Relaxed structures: Li2AgAsS4

In Li2AgAsS4, a fraction x of the S atoms was replaced by Se. Every composition used one cell of 8 atoms with 4 of these sites, and the atoms and the lattice relaxed.

Li2AgAsS4 (I-42m), relaxed in r2SCAN (GPAW):
{"group": "I-42m", "cell": {"a": 5.664, "c": 10.458}, "sites": [["Ag", "2a", 0, 0, 0], ["As", "2b", 0, 0, 0.5], ["Li", "4d", 0, 0.5, 0.25], ["S", "8i", 0.22, 0.22, 0.6235]]}

Li2AgAsS4 (I-42m), relaxed in vdW-DF-C09 (SIESTA):
{"group": "I-42m", "cell": {"a": 5.655, "c": 10.398}, "sites": [["Ag", "2a", 0, 0, 0], ["As", "2b", 0, 0, 0.5], ["Li", "4d", 0, 0.5, 0.25], ["S", "8i", 0.2264, 0.2264, 0.6274]]}

Li2AgAsSe2S2 (Fmm2), relaxed in r2SCAN (GPAW):
{"group": "Fmm2", "cell": {"a": 8.142, "b": 8.297, "c": 10.674}, "sites": [["Ag", "4a", 0, 0, 0.0126], ["As", "4a", 0, 0, 0.5035], ["Li", "8b", 0.25, 0.25, 0.2382], ["S", "8d", 0.2162, 0, 0.6268], ["Se", "8c", 0, 0.2284, 0.3769]]}

Li2AgAsSe2S2 (Fmm2), relaxed in HSE06 (VASP):
{"group": "Fmm2", "cell": {"a": 8.149, "b": 8.287, "c": 10.681}, "sites": [["Ag", "4a", 0, 0, 0.0113], ["As", "4a", 0, 0, 0.5042], ["Li", "8b", 0.25, 0.25, 0.2385], ["S", "8d", 0.2143, 0, 0.6269], ["Se", "8c", 0, 0.2266, 0.3769]]}

Li2AgAsSe2S2 (Fmm2), relaxed in vdW-DF-C09 (SIESTA):
{"group": "Fmm2", "cell": {"a": 8.1, "b": 8.4, "c": 10.522}, "sites": [["Ag", "4a", 0, 0, 0.0199], ["As", "4a", 0, 0, 0.5007], ["Li", "8b", 0.25, 0.25, 0.2341], ["S", "8d", 0.2206, 0, 0.6323], ["Se", "8c", 0, 0.236, 0.3733]]}

Li2AgAsSe3S (Cm), relaxed in HSE06 (VASP):
{"group": "Cm", "cell": {"a": 8.268, "b": 8.347, "c": 6.784, "beta": 126.97}, "sites": [["Ag", "2a", 0.0031, 0, 0.0117], ["As", "2a", 0.4963, 0, 0.004], ["Li", "4b", 0.4988, 0.2357, 0.4878], ["S", "2a", 0.3967, 0, 0.2372], ["Se", "2a", 0.3496, 0.5, 0.2694], ["Se", "4b", 0.3784, 0.2249, 0.751]]}

Li2AgAsSe4 (I-42m), relaxed in r2SCAN (GPAW):
{"group": "I-42m", "cell": {"a": 5.949, "c": 10.963}, "sites": [["Ag", "2a", 0, 0, 0], ["As", "2b", 0, 0, 0.5], ["Li", "4d", 0, 0.5, 0.25], ["Se", "8i", 0.2248, 0.2248, 0.6259]]}

Li2AgAsSe4 (I-42m), relaxed in HSE06 (VASP):
{"group": "I-42m", "cell": {"a": 5.947, "c": 10.988}, "sites": [["Ag", "2a", 0, 0, 0], ["As", "2b", 0, 0, 0.5], ["Li", "4d", 0, 0.5, 0.25], ["Se", "8i", 0.223, 0.223, 0.6259]]}

Li2AgAsSe4 (I-42m), relaxed in vdW-DF-C09 (SIESTA):
{"group": "I-42m", "cell": {"a": 5.989, "c": 10.841}, "sites": [["Ag", "2a", 0, 0, 0], ["As", "2b", 0, 0, 0.5], ["Li", "4d", 0, 0.5, 0.25], ["Se", "8i", 0.2305, 0.2305, 0.6303]]}
